Relaxed structures: PbSi4CGe4

Biaxial strain was applied to PbSi4CGe4 in the (001) plane. Positive strain is tensile. Indices refer to the conventional cell of the ordered crystal (Imm2). The atoms and the rest of the lattice relaxed, so that the only stress is the imposed one.

PbSi4CGe4 (Imm2), relaxed in LDA (CP2K):
{"group": "Imm2", "cell": {"a": 3.713, "b": 3.859, "c": 27.413}, "sites": [["C", "2b", 0, 0.5, 0.663], ["Ge", "2b", 0, 0.5, 0.0482], ["Ge", "2b", 0, 0.5, 0.2439], ["Ge", "2b", 0, 0.5, 0.4471], ["Ge", "2b", 0, 0.5, 0.8452], ["Pb", "2a", 0, 0, 0.6159], ["Si", "2a", 0, 0, 0.1945], ["Si", "2a", 0, 0, 0.3972], ["Si", "2a", 0, 0, 0.7955], ["Si", "2a", 0, 0, 0.9996]]}

PbSi4CGe4 (Imm2), +1% biaxial strain in the (001) plane, relaxed in r2SCAN (our DFT code):
{"group": "Imm2", "cell": {"a": 3.816, "b": 3.954, "c": 27.599}, "sites": [["C", "2b", 0, 0.5, 0.6642], ["Ge", "2b", 0, 0.5, 0.0472], ["Ge", "2b", 0, 0.5, 0.2443], ["Ge", "2b", 0, 0.5, 0.4465], ["Ge", "2b", 0, 0.5, 0.8452], ["Pb", "2a", 0, 0, 0.6164], ["Si", "2a", 0, 0, 0.1952], ["Si", "2a", 0, 0, 0.3968], ["Si", "2a", 0, 0, 0.7954], ["Si", "2a", 0, 0, 0.9988]]}

PbSi4CGe4 (Imm2), +1% biaxial strain in the (001) plane, relaxed in PBE (our DFT code):
{"group": "Imm2", "cell": {"a": 3.847, "b": 3.995, "c": 27.919}, "sites": [["C", "2b", 0, 0.5, 0.6649], ["Ge", "2b", 0, 0.5, 0.0471], ["Ge", "2b", 0, 0.5, 0.2443], ["Ge", "2b", 0, 0.5, 0.4462], ["Ge", "2b", 0, 0.5, 0.845], ["Pb", "2a", 0, 0, 0.6171], ["Si", "2a", 0, 0, 0.1951], ["Si", "2a", 0, 0, 0.3966], ["Si", "2a", 0, 0, 0.7953], ["Si", "2a", 0, 0, 0.9985]]}

PbSi4CGe4 (Imm2), +1% biaxial strain in the (001) plane, relaxed in LDA (CP2K):
{"group": "Imm2", "cell": {"a": 3.75, "b": 3.897, "c": 27.147}, "sites": [["C", "2b", 0, 0.5, 0.6629], ["Ge", "2b", 0, 0.5, 0.0486], ["Ge", "2b", 0, 0.5, 0.2436], ["Ge", "2b", 0, 0.5, 0.4472], ["Ge", "2b", 0, 0.5, 0.8451], ["Pb", "2a", 0, 0, 0.6159], ["Si", "2a", 0, 0, 0.1942], ["Si", "2a", 0, 0, 0.3972], ["Si", "2a", 0, 0, 0.7952], ["Si", "2a", 0, 0, 0.9999]]}

PbSi4CGe4 (Imm2), +2% biaxial strain in the (001) plane, relaxed in r2SCAN (our DFT code):
{"group": "Imm2", "cell": {"a": 3.854, "b": 3.993, "c": 27.356}, "sites": [["C", "2b", 0, 0.5, 0.6643], ["Ge", "2b", 0, 0.5, 0.0474], ["Ge", "2b", 0, 0.5, 0.2441], ["Ge", "2b", 0, 0.5, 0.4466], ["Ge", "2b", 0, 0.5, 0.8451], ["Pb", "2a", 0, 0, 0.6164], ["Si", "2a", 0, 0, 0.1951], ["Si", "2a", 0, 0, 0.3968], ["Si", "2a", 0, 0, 0.7953], ["Si", "2a", 0, 0, 0.9989]]}

PbSi4CGe4 (Imm2), +2% biaxial strain in the (001) plane, relaxed in PBE (our DFT code):
{"group": "Imm2", "cell": {"a": 3.885, "b": 4.034, "c": 27.696}, "sites": [["C", "2b", 0, 0.5, 0.6651], ["Ge", "2b", 0, 0.5, 0.0471], ["Ge", "2b", 0, 0.5, 0.2441], ["Ge", "2b", 0, 0.5, 0.4462], ["Ge", "2b", 0, 0.5, 0.8449], ["Pb", "2a", 0, 0, 0.6174], ["Si", "2a", 0, 0, 0.1951], ["Si", "2a", 0, 0, 0.3965], ["Si", "2a", 0, 0, 0.7952], ["Si", "2a", 0, 0, 0.9985]]}

PbSi4CGe4 (Imm2), +2% biaxial strain in the (001) plane, relaxed in LDA (CP2K):
{"group": "Imm2", "cell": {"a": 3.787, "b": 3.936, "c": 26.873}, "sites": [["C", "2a", 0, 0, 0.6629], ["Ge", "2a", 0, 0, 0.0489], ["Ge", "2a", 0, 0, 0.2433], ["Ge", "2a", 0, 0, 0.4474], ["Ge", "2a", 0, 0, 0.8451], ["Pb", "2b", 0, 0.5, 0.6159], ["Si", "2b", 0, 0.5, 0.0001], ["Si", "2b", 0, 0.5, 0.194], ["Si", "2b", 0, 0.5, 0.3973], ["Si", "2b", 0, 0.5, 0.795]]}

PbSi4CGe4 (Imm2), +3% biaxial strain in the (001) plane, relaxed in r2SCAN (our DFT code):
{"group": "Imm2", "cell": {"a": 3.892, "b": 4.032, "c": 27.115}, "sites": [["C", "2b", 0, 0.5, 0.6645], ["Ge", "2b", 0, 0.5, 0.0476], ["Ge", "2b", 0, 0.5, 0.2439], ["Ge", "2b", 0, 0.5, 0.4467], ["Ge", "2b", 0, 0.5, 0.845], ["Pb", "2a", 0, 0, 0.6165], ["Si", "2a", 0, 0, 0.195], ["Si", "2a", 0, 0, 0.3968], ["Si", "2a", 0, 0, 0.7951], ["Si", "2a", 0, 0, 0.999]]}

PbSi4CGe4 (Imm2), +3% biaxial strain in the (001) plane, relaxed in PBE (our DFT code):
{"group": "Imm2", "cell": {"a": 3.923, "b": 4.074, "c": 27.471}, "sites": [["C", "2a", 0, 0, 0.6653], ["Ge", "2a", 0, 0, 0.0472], ["Ge", "2a", 0, 0, 0.2439], ["Ge", "2a", 0, 0, 0.4462], ["Ge", "2a", 0, 0, 0.8448], ["Pb", "2b", 0, 0.5, 0.6176], ["Si", "2b", 0, 0.5, 0.195], ["Si", "2b", 0, 0.5, 0.3965], ["Si", "2b", 0, 0.5, 0.795], ["Si", "2b", 0, 0.5, 0.9986]]}

PbSi4CGe4 (Imm2), +3% biaxial strain in the (001) plane, relaxed in LDA (CP2K):
{"group": "Imm2", "cell": {"a": 3.824, "b": 3.974, "c": 26.621}, "sites": [["C", "2a", 0, 0, 0.6631], ["Ge", "2a", 0, 0, 0.0491], ["Ge", "2a", 0, 0, 0.2431], ["Ge", "2a", 0, 0, 0.4474], ["Ge", "2a", 0, 0, 0.845], ["Pb", "2b", 0, 0.5, 0.616], ["Si", "2b", 0, 0.5, 0.0003], ["Si", "2b", 0, 0.5, 0.1939], ["Si", "2b", 0, 0.5, 0.3973], ["Si", "2b", 0, 0.5, 0.7948]]}

PbSi4CGe4 (Imm2), +3% biaxial strain in the (001) plane, other dimensions held, relaxed in r2SCAN (our DFT code):
{"group": "Imm2", "cell": {"a": 3.892, "b": 4.032, "c": 27.844}, "sites": [["C", "2b", 0, 0.5, 0.6643], ["Ge", "2b", 0, 0.5, 0.047], ["Ge", "2b", 0, 0.5, 0.2446], ["Ge", "2b", 0, 0.5, 0.4463], ["Ge", "2b", 0, 0.5, 0.8452], ["Pb", "2a", 0, 0, 0.6165], ["Si", "2a", 0, 0, 0.1956], ["Si", "2a", 0, 0, 0.3966], ["Si", "2a", 0, 0, 0.7955], ["Si", "2a", 0, 0, 0.9984]]}

PbSi4CGe4 (Imm2), +3% biaxial strain in the (001) plane, other dimensions held, relaxed in PBE (our DFT code):
{"group": "Imm2", "cell": {"a": 3.923, "b": 4.074, "c": 28.144}, "sites": [["C", "2a", 0, 0, 0.665], ["Ge", "2a", 0, 0, 0.0469], ["Ge", "2a", 0, 0, 0.2445], ["Ge", "2a", 0, 0, 0.446], ["Ge", "2a", 0, 0, 0.845], ["Pb", "2b", 0, 0.5, 0.6172], ["Si", "2b", 0, 0.5, 0.1955], ["Si", "2b", 0, 0.5, 0.3964], ["Si", "2b", 0, 0.5, 0.7953], ["Si", "2b", 0, 0.5, 0.9982]]}

PbSi4CGe4 (Imm2), +3% biaxial strain in the (001) plane, other dimensions held, relaxed in LDA (CP2K):
{"group": "Imm2", "cell": {"a": 3.824, "b": 3.974, "c": 27.411}, "sites": [["C", "2b", 0, 0.5, 0.6631], ["Ge", "2b", 0, 0.5, 0.0486], ["Ge", "2b", 0, 0.5, 0.2437], ["Ge", "2b", 0, 0.5, 0.4472], ["Ge", "2b", 0, 0.5, 0.8452], ["Pb", "2a", 0, 0, 0.616], ["Si", "2a", 0, 0, 0.1944], ["Si", "2a", 0, 0, 0.3971], ["Si", "2a", 0, 0, 0.7951], ["Si", "2a", 0, 0, 0.9997]]}
